Relaxed structures: GeSiN2O

One point defect at a time was put into GeSiN2O: N vacancy (next to 1 Ge and 2 Si); O interstitial; Ge interstitial. The perfect cell has 30 atoms. Its lattice was held, and the atoms relaxed.

A neutral O interstitial in GeSiN2O (Cm), 30-atom cell, relaxed in PBEsol (Quantum ESPRESSO):
31
Lattice="2.8408 4.5545 -5.0071 2.8408 -4.5545 -5.0071 -5.6155 0 -4.9698" pbc="T T T"
N -0.734 -1.946 -11.902
N -0.764 1.7 -11.93
O 1.527 0.029 -11.329
Ge -1.927 -3.137 -11.17
Ge 0.883 1.66 -11.152
Ge 0.865 -1.587 -11.091
Ge -1.944 2.842 -11.138
N -2.266 -3.024 -9.36
N 0.654 2.271 -9.438
N 0.677 -2.064 -9.335
O -2.149 -1.551 -9.269
N -2.164 2.539 -9.332
O 4.259 -0.173 -8.956
O -0.66 0.205 -8.944
Si 4.635 1.363 -8.632
Si -0.778 1.776 -8.626
Si -0.68 -1.345 -8.549
N 2.077 -2.755 -6.968
N 2.052 2.679 -6.97
N -0.709 -1.797 -6.914
N -0.739 1.936 -6.929
O -4.104 -0.148 -6.574
O 1.501 -0.032 -6.445
Ge 0.917 -1.659 -6.086
Ge 0.856 1.578 -6.133
N 0.672 1.921 -4.352
N 0.643 -2.115 -4.337
O -1.068 0.01 -4.022
Si -0.853 -1.553 -3.656
Si -0.868 1.57 -3.648
Si 1.906 2.864 -3.622

A neutral Ge interstitial in GeSiN2O (Cm), 30-atom cell, relaxed in PBEsol (Quantum ESPRESSO):
31
Lattice="2.8408 4.5545 -5.0071 2.8408 -4.5545 -5.0071 -5.6155 0 -4.9698" pbc="T T T"
N -0.737 -1.934 -11.923
N -0.659 1.728 -11.843
O 1.559 -0.056 -11.342
Ge -1.943 -3.012 -11.068
Ge 0.882 -1.668 -11.118
Ge 1.011 1.602 -11.064
Ge -1.89 2.853 -11.058
N 0.687 -2.22 -9.373
N -2.217 -2.422 -9.286
N 0.696 2.069 -9.326
N -2.141 2.268 -9.339
O -0.935 -0.103 -9.071
O 4.751 -0.161 -9.014
Si -0.747 -1.664 -8.58
Si -0.773 1.481 -8.63
O 1.337 0.168 -7.224
N 2.118 -2.776 -7.009
N -0.768 1.815 -6.954
N -0.624 -1.87 -6.895
N 2.076 2.849 -6.878
Ge 0.893 1.606 -6.253
Ge 1.106 -1.384 -6.242
O -4.06 -0.062 -6.028
N 0.698 1.945 -4.432
N 0.656 -2.31 -4.193
Ge 2.068 -0.552 -4.141
O -0.882 -0.109 -4.083
Si -0.811 1.474 -3.681
Si 1.998 2.802 -3.654
Si -0.806 -1.675 -3.593
Si 1.952 -3.175 -3.538
